Trigonal CsRbTiF6 from first principles

The starting structure is that of Cs2SnF6 (P-3m1), with half of the Cs replaced by Rb and Sn replaced by Ti in one ordered arrangement.

Structure relaxed by PBEsol in the program Quantum ESPRESSO. Also run on that structure: the hybrid HSE06 (VASP). Relaxed separately: the machine-learned potential PET-MAD-S 1.6+D3(BJ).

Computing times, on virtual CPUs of a shared server
Method | k-points | One run
PBEsol (Quantum ESPRESSO) | 5×5×5 | 1.7 min on 2 CPUs
HSE06 (VASP) | 3×3×3 | not given
PET-MAD-S 1.6+D3(BJ) | n/a | under 1 s on 1 CPU
One run is the wall time to compute the 9-atom cell from scratch, at fixed geometry with those k-points, plus any analysis of its bands, orbitals and charges, which differs between methods.

Property | Method and value
Band gap (eV) | PBEsol gives 5.04, HSE06 gives 7.14
Formation energy (eV/atom) | PBEsol gives −3.295, PET-MAD-S 1.6+D3(BJ) gives −3.587
Volume per atom (Å³) | PBEsol gives 17.25, PET-MAD-S 1.6+D3(BJ) gives 16.87
Bulk modulus (GPa) | PBEsol gives 23, PET-MAD-S 1.6+D3(BJ) gives 31
Shear modulus (GPa) | PBEsol gives 11, PET-MAD-S 1.6+D3(BJ) gives 17
Debye temperature from elasticity (K) | PBEsol gives 208, PET-MAD-S 1.6+D3(BJ) gives 264

In PBEsol the valence edge is mainly F p; the conduction edge is mainly Ti d.

At 0 K, PBEsol finds no imaginary vibration at the zone centre.

data_CsRbTiF6
_symmetry_space_group_name_H-M 'P3m1'
_symmetry_Int_Tables_number 156
_cell_length_a 6.041
_cell_length_b 6.041
_cell_length_c 4.912
_cell_angle_alpha 90
_cell_angle_beta 90
_cell_angle_gamma 120
loop_
_atom_site_label
_atom_site_fract_x
_atom_site_fract_y
_atom_site_fract_z
F1 0.2983 0.1492 0.2122
F2 0.1481 0.2962 0.7844
Ti1 0 0 0.9995
Rb1 0.6667 0.3333 0.7079
Cs1 0.3333 0.6667 0.3029

Ti has 6 F at 1.88 Å.